Relaxed structures: Na3ScF6

Films of Na3ScF6 with (001) faces were cut to different thicknesses. Each has the bulk's composition, and bare surfaces. The in-plane lattice was held at the bulk's, and all atoms relaxed.

Na3ScF6 (P21/c), relaxed in r2SCAN+D3(BJ):
{"group": "P2_1/c", "cell": {"a": 5.496, "b": 5.77, "c": 9.591, "beta": 123.69}, "sites": [["F", "4e", 0.1448, 0.68, 0.9432], ["F", "4e", 0.2486, 0.2126, 0.9204], ["F", "4e", 0.3975, 0.5667, 0.7668], ["Na", "2a", 0, 0, 0], ["Na", "4e", 0.2207, 0.5624, 0.2415], ["Sc", "2d", 0.5, 0, 0.5]]}

The (001) surface of Na3ScF6 (P21/c), 4.1 Å film, relaxed in HSE06:
10
Lattice="5.5978 0 0 0 5.8227 0 0 0 16.8774" pbc="T T F"
F 4.785 0.447 6.64
Na 2.732 5.657 6.781
F 1.143 4.386 7.619
F 1.607 1.133 8.199
Sc 5.533 0 8.439
Na 2.734 2.911 8.439
F 3.861 4.69 8.679
F 4.325 1.436 9.259
Na 2.736 0.166 10.096
F 0.683 5.376 10.238

The (001) surface of Na3ScF6 (P21/c), 4.1 Å film, relaxed in PBEsol:
10
Lattice="5.5756 0 0 0 5.8099 0 0 0 16.8774" pbc="T T F"
F 4.781 0.457 6.639
Na 2.726 5.649 6.788
F 1.136 4.373 7.62
F 1.606 1.129 8.21
Sc 5.511 0 8.439
Na 2.723 2.905 8.439
F 3.84 4.681 8.667
F 4.31 1.437 9.257
Na 2.721 0.161 10.089
F 0.666 5.353 10.238

The (001) surface of Na3ScF6 (P21/c), 4.1 Å film, relaxed in r2SCAN:
10
Lattice="5.5379 0 0 0 5.789 0 0 0 16.8774" pbc="T T F"
F 4.744 0.477 6.639
Na 2.701 5.608 6.773
F 1.113 4.335 7.606
F 1.623 1.106 8.217
Sc 5.474 0 8.439
Na 2.705 2.895 8.439
F 3.787 4.683 8.66
F 4.296 1.454 9.271
Na 2.708 0.181 10.104
F 0.665 5.312 10.238

The (001) surface of Na3ScF6 (P21/c), 4.1 Å film, relaxed in r2SCAN+D3(BJ):
10
Lattice="5.502 0 0 0 5.7685 0 0 0 16.8774" pbc="T T F"
F 4.711 0.497 6.643
Na 2.678 5.583 6.759
F 1.092 4.309 7.589
F 1.624 1.095 8.22
Sc 5.438 0 8.439
Na 2.687 2.884 8.439
F 3.75 4.674 8.657
F 4.282 1.459 9.289
Na 2.697 0.185 10.118
F 0.664 5.272 10.234

The (001) surface of Na3ScF6 (P21/c), 8.1 Å film, relaxed in HSE06:
20
Lattice="5.5978 0 0 0 5.8227 0 0 0 20.9288" pbc="T T F"
F 4.823 0.421 6.538
Na 2.804 5.538 6.733
F 1.147 4.345 7.587
F 1.698 1.096 8.052
Sc 0.007 0.039 8.298
Na 2.605 2.959 8.692
F 3.953 4.71 8.656
F 4.561 1.54 9.225
F 0.677 5.284 10.158
Na 2.85 0.269 10.288
Na 5.352 3.18 10.64
F 1.928 2.373 10.77
F 3.641 4.451 11.703
Na -0.001 0.048 12.237
F 4.249 1.799 12.273
Sc 2.598 2.95 12.631
F 0.906 4.007 12.877
F 1.458 1.434 13.342
Na 5.398 2.626 14.196
F 3.379 3.333 14.391

The (001) surface of Na3ScF6 (P21/c), 8.1 Å film, relaxed in PBEsol:
20
Lattice="5.5756 0 0 0 5.8099 0 0 0 20.9288" pbc="T T F"
F 4.825 0.419 6.545
Na 2.805 5.527 6.75
F 1.148 4.334 7.594
F 1.706 1.094 8.073
Sc 0.016 0.04 8.307
Na 2.593 2.962 8.711
F 3.943 4.7 8.664
F 4.549 1.537 9.232
F 0.683 5.26 10.161
Na 2.843 0.272 10.284
Na 5.327 3.177 10.645
F 1.911 2.355 10.768
F 3.621 4.442 11.696
Na 0.002 0.057 12.217
F 4.227 1.795 12.264
Sc 2.578 2.945 12.622
F 0.888 3.999 12.856
F 1.446 1.429 13.334
Na 5.365 2.622 14.179
F 3.345 3.324 14.384

The (001) surface of Na3ScF6 (P21/c), 8.1 Å film, relaxed in r2SCAN:
20
Lattice="5.5379 0 0 0 5.789 0 0 0 20.9288" pbc="T T F"
F 4.799 0.431 6.555
Na 2.794 5.475 6.748
F 1.136 4.297 7.609
F 1.737 1.071 8.087
Sc 0.026 0.047 8.323
Na 2.59 2.947 8.716
F 3.909 4.692 8.68
F 4.524 1.555 9.246
F 0.691 5.245 10.178
Na 2.827 0.29 10.277
Na 5.288 3.185 10.652
F 1.885 2.35 10.751
F 3.591 4.449 11.683
Na 5.525 0.053 12.213
F 4.206 1.798 12.249
Sc 2.551 2.942 12.606
F 0.84 3.966 12.842
F 1.44 1.402 13.32
Na 5.321 2.58 14.181
F 3.316 3.326 14.374

The (001) surface of Na3ScF6 (P21/c), 8.1 Å film, relaxed in r2SCAN+D3(BJ):
20
Lattice="5.502 0 0 0 5.7685 0 0 0 20.9288" pbc="T T F"
F 4.773 0.435 6.557
Na 2.779 5.44 6.747
F 1.123 4.27 7.61
F 1.743 1.064 8.087
Sc 0.03 0.051 8.327
Na 2.57 2.939 8.726
F 3.883 4.676 8.691
F 4.498 1.56 9.248
F 0.698 5.226 10.178
Na 2.816 0.299 10.282
Na 5.246 3.183 10.646
F 1.862 2.341 10.75
F 3.564 4.444 11.681
Na 5.492 0.054 12.203
F 4.179 1.792 12.238
Sc 2.53 2.935 12.602
F 0.817 3.948 12.842
F 1.437 1.386 13.319
Na 5.283 2.555 14.182
F 3.289 3.319 14.372

The (001) surface of Na3ScF6 (P21/c), 12.2 Å film, relaxed in HSE06:
30
Lattice="5.5978 0 0 0 5.8227 0 0 0 24.9802" pbc="T T F"
F 4.834 0.364 6.51
Na 2.803 5.527 6.722
F 1.155 4.339 7.627
F 1.697 1.096 8.01
Sc 0.006 0.054 8.297
Na 2.657 2.939 8.594
F 3.959 4.717 8.668
F 4.536 1.589 9.109
F 0.634 5.368 10.187
Na 2.839 0.282 10.259
Na 5.377 3.227 10.524
F 1.94 2.434 10.671
F 3.646 4.511 11.711
F 4.313 1.847 12.071
Na 5.468 0 12.49
Sc 2.669 2.911 12.49
F 1.025 3.976 12.909
F 1.692 1.312 13.269
F 3.399 3.388 14.31
Na 5.56 2.596 14.456
Na 2.5 5.54 14.722
F 4.705 0.455 14.793
F 0.803 4.233 15.871
F 1.379 1.106 16.312
Na 2.682 2.884 16.386
Sc 5.333 5.769 16.684
F 3.642 4.726 16.97
F 4.184 1.483 17.353
Na 2.536 0.296 18.258
F 0.505 5.458 18.47

The (001) surface of Na3ScF6 (P21/c), 12.2 Å film, relaxed in PBEsol:
30
Lattice="5.5756 0 0 0 5.8099 0 0 0 24.9802" pbc="T T F"
F 4.823 0.357 6.539
Na 2.79 5.512 6.764
F 1.141 4.327 7.67
F 1.69 1.099 8.041
Sc 0.002 0.061 8.329
Na 2.645 2.937 8.622
F 3.939 4.709 8.703
F 4.506 1.595 9.124
F 0.623 5.37 10.221
Na 2.826 0.292 10.286
Na 5.348 3.232 10.528
F 1.918 2.435 10.678
F 3.634 4.503 11.719
F 4.291 1.836 12.059
Na 5.447 0 12.49
Sc 2.659 2.905 12.49
F 1.026 3.974 12.921
F 1.683 1.307 13.262
F 3.399 3.375 14.302
Na 5.545 2.578 14.452
Na 2.492 5.518 14.694
F 4.695 0.44 14.76
F 0.811 4.215 15.856
F 1.378 1.101 16.278
Na 2.672 2.873 16.359
Sc 5.315 5.749 16.651
F 3.628 4.711 16.94
F 4.176 1.483 17.31
Na 2.528 0.298 18.216
F 0.495 5.453 18.442

The (001) surface of Na3ScF6 (P21/c), 12.2 Å film, relaxed in r2SCAN:
30
Lattice="5.5379 0 0 0 5.789 0 0 0 24.9802" pbc="T T F"
F 4.812 0.351 6.564
Na 2.793 5.454 6.781
F 1.146 4.29 7.711
F 1.735 1.076 8.066
Sc 0.028 0.069 8.364
Na 2.654 2.923 8.643
F 3.923 4.699 8.742
F 4.499 1.615 9.148
Na 2.83 0.312 10.301
F 0.644 5.365 10.261
Na 5.316 3.248 10.543
F 1.901 2.43 10.673
F 3.616 4.502 11.724
F 4.279 1.832 12.049
Na 5.41 0 12.49
Sc 2.641 2.895 12.49
F 1.002 3.957 12.931
F 1.666 1.288 13.256
F 3.381 3.359 14.307
Na 5.503 2.541 14.437
F 4.637 0.424 14.719
Na 2.451 5.477 14.679
F 0.783 4.174 15.833
F 1.359 1.09 16.238
Na 2.627 2.866 16.337
Sc 5.254 5.72 16.617
F 3.547 4.713 16.914
F 4.135 1.499 17.269
Na 2.489 0.335 18.199
F 0.469 5.438 18.416

The (001) surface of Na3ScF6 (P21/c), 12.2 Å film, relaxed in r2SCAN+D3(BJ):
30
Lattice="5.502 0 0 0 5.7685 0 0 0 24.9802" pbc="T T F"
F 4.793 0.358 6.583
Na 2.783 5.415 6.795
F 1.136 4.263 7.73
F 1.749 1.065 8.081
Sc 0.038 0.075 8.385
Na 2.645 2.914 8.661
F 3.902 4.685 8.768
F 4.482 1.622 9.166
Na 2.824 0.323 10.321
F 0.653 5.352 10.282
Na 5.283 3.25 10.553
F 1.884 2.422 10.676
F 3.594 4.494 11.732
F 4.26 1.826 12.046
Na 5.375 0 12.49
Sc 2.624 2.884 12.49
F 0.987 3.943 12.935
F 1.653 1.275 13.249
F 3.363 3.346 14.304
Na 5.466 2.518 14.427
F 4.594 0.416 14.699
Na 2.423 5.446 14.659
F 0.766 4.146 15.814
F 1.346 1.083 16.213
Na 2.602 2.855 16.319
Sc 5.209 5.694 16.596
F 3.498 4.703 16.899
F 4.111 1.506 17.25
Na 2.464 0.353 18.186
F 0.455 5.411 18.397

The (001) surface of Na3ScF6 (P21/c), 16.2 Å film, relaxed in HSE06:
40
Lattice="5.5978 0 0 0 5.8227 0 0 0 29.0316" pbc="T T F"
F 4.816 0.358 6.501
Na 2.787 5.522 6.714
F 1.142 4.336 7.62
F 1.68 1.098 7.991
Sc 5.592 0.052 8.285
Na 2.657 2.933 8.579
F 3.949 4.718 8.668
F 4.531 1.587 9.105
F 0.628 5.37 10.175
Na 2.828 0.278 10.269
Na 5.388 3.222 10.514
F 1.962 2.452 10.655
F 3.647 4.523 11.739
F 4.345 1.873 12.076
Na 5.489 0.001 12.424
Sc 2.677 2.902 12.495
F 1.031 3.973 12.897
F 1.701 1.271 13.175
F 3.358 3.34 14.34
Na 5.54 2.595 14.395
Na 2.533 5.507 14.637
F 4.715 0.429 14.692
F 0.774 4.182 15.857
F 1.444 1.062 16.135
Sc 5.396 5.813 16.537
Na 2.584 2.912 16.608
F 3.728 4.785 16.956
F 4.426 1.612 17.293
F 0.513 5.364 18.377
Na 2.685 0.311 18.518
Na 5.245 3.189 18.763
F 1.847 2.459 18.856
F 3.542 4.498 19.927
F 4.124 1.806 20.364
Na 5.416 0.021 20.453
Sc 2.481 2.964 20.746
F 0.795 4.01 21.041
F 1.333 1.425 21.412
Na 5.286 2.611 22.318
F 3.257 3.269 22.531

The (001) surface of Na3ScF6 (P21/c), 16.2 Å film, relaxed in PBEsol:
40
Lattice="5.5756 0 0 0 5.8099 0 0 0 29.0316" pbc="T T F"
F 4.797 0.357 6.536
Na 2.766 5.512 6.762
F 1.12 4.325 7.664
F 1.665 1.1 8.035
Sc 5.557 0.057 8.323
Na 2.633 2.933 8.616
F 3.916 4.711 8.704
F 4.494 1.59 9.131
F 0.608 5.363 10.212
Na 2.805 0.285 10.301
Na 5.351 3.223 10.532
F 1.937 2.449 10.676
F 3.626 4.512 11.759
F 4.319 1.862 12.082
Na 5.459 5.807 12.435
Sc 2.659 2.891 12.51
F 1.023 3.968 12.918
F 1.684 1.262 13.18
Na 5.522 2.576 14.406
F 3.343 3.318 14.353
Na 2.519 5.481 14.625
F 4.697 0.413 14.678
F 0.782 4.166 15.852
F 1.442 1.063 16.113
Sc 5.381 5.796 16.521
Na 2.581 2.902 16.597
F 3.722 4.767 16.949
F 4.415 1.607 17.272
F 0.528 5.354 18.355
Na 2.69 0.318 18.499
Na 5.236 3.19 18.73
F 1.857 2.458 18.819
F 3.547 4.495 19.901
F 4.125 1.806 20.327
Na 5.408 0.028 20.415
Sc 2.484 2.962 20.708
F 0.8 4.005 20.997
F 1.345 1.42 21.368
Na 5.275 2.607 22.269
F 3.243 3.261 22.496

The (001) surface of Na3ScF6 (P21/c), 16.2 Å film, relaxed in r2SCAN:
40
Lattice="5.5379 0 0 0 5.789 0 0 0 29.0316" pbc="T T F"
F 4.795 0.354 6.579
Na 2.778 5.451 6.797
F 1.132 4.285 7.722
F 1.721 1.077 8.076
Sc 0.016 0.067 8.375
Na 2.653 2.919 8.653
F 3.91 4.701 8.764
F 4.495 1.611 9.172
Na 2.82 0.307 10.337
F 0.641 5.36 10.269
Na 5.33 3.241 10.561
F 1.929 2.446 10.689
F 3.621 4.511 11.783
F 4.319 1.857 12.086
Sc 2.655 2.88 12.527
Na 5.432 5.786 12.455
F 1.017 3.956 12.948
F 1.678 1.243 13.189
Na 5.499 2.542 14.412
F 3.34 3.298 14.377
Na 2.488 5.437 14.62
F 4.647 0.404 14.655
F 0.771 4.137 15.843
F 1.432 1.061 16.083
Sc 5.331 5.775 16.505
Na 2.554 2.892 16.576
F 3.668 4.751 16.946
F 4.365 1.616 17.248
F 0.52 5.34 18.342
Na 2.656 0.346 18.471
Na 5.166 3.201 18.695
F 1.807 2.466 18.762
F 3.491 4.505 19.859
F 4.076 1.806 20.268
Na 5.334 0.024 20.379
Sc 2.432 2.961 20.656
F 0.728 3.971 20.956
F 1.317 1.391 21.31
Na 5.208 2.556 22.235
F 3.191 3.248 22.453

The (001) surface of Na3ScF6 (P21/c), 16.2 Å film, relaxed in r2SCAN+D3(BJ):
40
Lattice="5.502 0 0 0 5.7685 0 0 0 29.0316" pbc="T T F"
F 4.792 0.364 6.613
Na 2.787 5.416 6.826
F 1.139 4.26 7.752
F 1.752 1.066 8.11
Sc 0.043 0.073 8.41
Na 2.657 2.912 8.688
F 3.906 4.688 8.803
F 4.493 1.617 9.206
F 0.666 5.344 10.302
Na 2.828 0.317 10.371
Na 5.309 3.244 10.586
F 1.925 2.439 10.708
F 3.61 4.5 11.808
F 4.311 1.851 12.097
Sc 2.649 2.867 12.543
Na 5.406 5.764 12.473
F 1.015 3.941 12.969
F 1.676 1.228 13.195
Na 5.471 2.517 14.416
F 3.328 3.277 14.394
F 4.607 0.393 14.638
Na 2.463 5.401 14.615
F 0.757 4.113 15.836
F 1.418 1.057 16.063
Sc 5.286 5.752 16.488
Na 2.528 2.88 16.559
F 3.624 4.735 16.935
F 4.325 1.616 17.224
F 0.507 5.323 18.324
Na 2.626 0.359 18.445
F 1.766 2.459 18.73
Na 5.107 3.201 18.66
F 3.441 4.501 19.825
F 4.029 1.804 20.228
Na 5.278 0.027 20.344
Sc 2.39 2.957 20.621
F 0.681 3.951 20.922
F 1.294 1.376 21.279
Na 5.148 2.532 22.206
F 3.143 3.248 22.419
